Monoclinic Fe2RhPtB4 from first principles

This crystal was built from Fe2CoNiB4 (Pm; itself made from FeB by substitution) by replacing Ni by Pt, then replacing Co by Rh.

The geometry is from PBEsol (VASP, 520 eV cutoff) under symmetry constraints. Single-point runs followed with SCAN (VASP). Values from the machine-learned potential MACE-MPA-0 follow a separate relaxation.

Computing times, on virtual CPUs of a shared server
Method | k-points | One run
PBEsol (VASP) | 9×11×7 | 3.3 min on 8 CPUs
SCAN (VASP) | 9×11×7 | 24 min on 12 CPUs
MACE-MPA-0 | n/a | 1 s on 1 CPU
One run is the wall time to compute the 8-atom cell from scratch, at fixed geometry with those k-points, plus any analysis of its bands, orbitals and charges, which differs between methods.

The density of states is a broadened average over interpolated bands, and can be 20% or more from the value at the Fermi level itself. The spins were started parallel, and another order may lie lower.

Property | PBEsol | MACE-MPA-0 | SCAN
Formation energy (eV/atom) | −0.270 | −0.184 | n/a
Spin moment per atom (μB) | 0.12 | n/a | 0.21
Volume per atom (Å³) | 8.90 | 9.32 | n/a
Bulk modulus (GPa) | n/a | 227 | n/a
Density of states at E_F (states/eV per atom) | 0.57 | n/a | 0.36

It has no band gap in PBEsol, and the states at the Fermi level are mainly Fe d.

At 0 K, MACE-MPA-0 finds no imaginary vibration in a supercell of 32 atoms.

Monoclinic, Pm (No. 6), with a = 4.039 Å, b = 3.195 Å, c = 5.537 Å, β = 94.9°
B 1b (0.865, 1/2, 0.038), 1a (0.138, 0, 0.978), 1a (0.402, 0, 0.454), 1b (0.597, 1/2, 0.530)
Fe 1b (0.381, 1/2, 0.173), 1a (0.620, 0, 0.829)
Rh 1a (0.892, 0, 0.304)
Pt 1b (0.105, 1/2, 0.694)